Relaxed structures: WMoS2Se2

In WMoS2Se2, one W atom in 4 was replaced by Sc, V or Ta. All runs used one cell of 24 atoms, in which the atoms and the lattice relaxed.

Sc substituting for W in WMoS2Se2 (Pmn21), 1 in 4, spin-polarized, relaxed in r2SCAN+rVV10:
24
Lattice="3.2901 0.0056 5.6885 -3.2901 0.0056 5.6885 0 -12.7867 -0.0191" pbc="T T T"
Mo 0 -6.381 1.824
S 0 -11.346 1.94
Se 0 -1.647 1.958
Se 0 -8.071 3.719
S 0 -4.891 3.721
W 0 0.001 3.926
Mo -1.645 -6.387 4.668
Mo 1.645 -6.387 4.668
Se -1.604 -11.046 4.814
Se 1.604 -11.046 4.814
S -1.584 -1.538 4.831
S 1.584 -1.538 4.831
S -1.645 -7.873 6.568
S 1.645 -7.873 6.568
Se -1.646 -4.693 6.56
Se 1.646 -4.693 6.56
W -1.585 -0.001 6.665
W 1.585 -0.001 6.665
Mo 0 -6.374 7.512
S 0 -11.253 7.567
Se 0 -1.741 7.595
Se 0 -8.064 9.407
S 0 -4.887 9.409
Sc 0 -0.003 9.545

V substituting for W in WMoS2Se2 (Pmn21), 1 in 4, relaxed in r2SCAN+rVV10:
24
Lattice="3.2448 0.0073 5.6096 -3.2448 0.0073 5.6096 0 -12.7605 -0.0172" pbc="T T T"
Mo 0 -6.371 1.794
S 0 -11.263 1.918
Se 0 -1.701 1.939
Se 0 -8.076 3.663
S 0 -4.868 3.665
W 0 0.005 3.81
Mo -1.622 -6.378 4.599
Mo 1.622 -6.378 4.599
Se -1.649 -11.082 4.71
Se 1.649 -11.082 4.71
S -1.652 -1.46 4.724
S 1.652 -1.46 4.724
S -1.622 -7.878 6.473
S 1.622 -7.878 6.473
Se -1.621 -4.669 6.462
Se 1.621 -4.669 6.462
W -1.62 0.002 6.611
W 1.62 0.002 6.611
Mo 0 -6.364 7.403
S 0 -11.287 7.559
Se 0 -1.665 7.584
Se 0 -8.067 9.271
S 0 -4.86 9.275
V 0 -12.745 9.4

V substituting for W in WMoS2Se2 (Pmn21), 1 in 4, relaxed in rVV10:
24
Lattice="3.2924 0.0021 5.6897 -3.2924 0.0021 5.6897 0 -12.7944 -0.0055" pbc="T T T"
Mo 0 -6.39 1.81
S 0 -11.279 1.975
Se 0 -1.736 1.983
Se 0 -8.129 3.704
S 0 -4.872 3.709
W 0 0.001 3.881
Mo -1.646 -6.4 4.655
Mo 1.646 -6.4 4.655
Se -1.673 -11.087 4.806
Se 1.673 -11.087 4.806
S -1.677 -1.481 4.807
S 1.677 -1.481 4.807
Se -1.645 -4.659 6.544
Se 1.645 -4.659 6.544
S -1.646 -7.919 6.555
S 1.646 -7.919 6.555
W -1.643 -0.004 6.721
W 1.643 -0.004 6.721
Mo 0 -6.388 7.499
S 0 -11.31 7.696
Se 0 -1.704 7.708
Se 0 -8.125 9.391
S 0 -4.87 9.398
V 0 -12.787 9.562

Ta substituting for W in WMoS2Se2 (Pmn21), 1 in 4, relaxed in r2SCAN+rVV10:
24
Lattice="3.2634 -0.0002 5.6413 -3.2634 -0.0002 5.6413 0 -12.7765 -0.0029" pbc="T T T"
Mo 0 -6.381 1.812
S 0 -11.291 1.944
Se 0 -1.694 1.948
Se 0 -8.081 3.689
S 0 -4.885 3.695
W 0 -12.774 3.831
Mo -1.632 -6.391 4.633
Mo 1.632 -6.391 4.633
Se -1.615 -11.066 4.778
Se 1.615 -11.066 4.778
S -1.61 -1.511 4.778
S 1.61 -1.511 4.778
S -1.632 -7.887 6.516
S 1.632 -7.887 6.516
Se -1.631 -4.691 6.509
Se 1.631 -4.691 6.509
W -1.627 -0.007 6.646
W 1.627 -0.007 6.646
Mo 0 -6.381 7.453
S 0 -11.27 7.562
Se 0 -1.715 7.569
Se 0 -8.081 9.33
S 0 -4.886 9.336
Ta 0 -0.001 9.47

Ta substituting for W in WMoS2Se2 (Pmn21), 1 in 4, relaxed in rVV10:
24
Lattice="3.3102 0.0052 5.7203 -3.3102 0.0052 5.7203 0 -12.8211 -0.0151" pbc="T T T"
Mo 0 -6.401 1.816
S 0 -11.314 1.972
Se 0 -1.727 1.992
Se 0 -8.133 3.72
S 0 -4.887 3.725
W 0 -12.815 3.887
Mo -1.655 -6.409 4.677
Mo 1.655 -6.409 4.677
Se -1.639 -11.073 4.846
Se 1.639 -11.073 4.846
S -1.634 -1.525 4.86
S 1.634 -1.525 4.86
S -1.655 -7.921 6.588
S 1.655 -7.921 6.588
Se -1.655 -4.674 6.577
Se 1.655 -4.674 6.577
W -1.65 0 6.754
W 1.65 0 6.754
Mo 0 -6.396 7.536
S 0 -11.289 7.671
Se 0 -1.741 7.693
Se 0 -8.127 9.44
S 0 -4.882 9.445
Ta 0 0.008 9.618
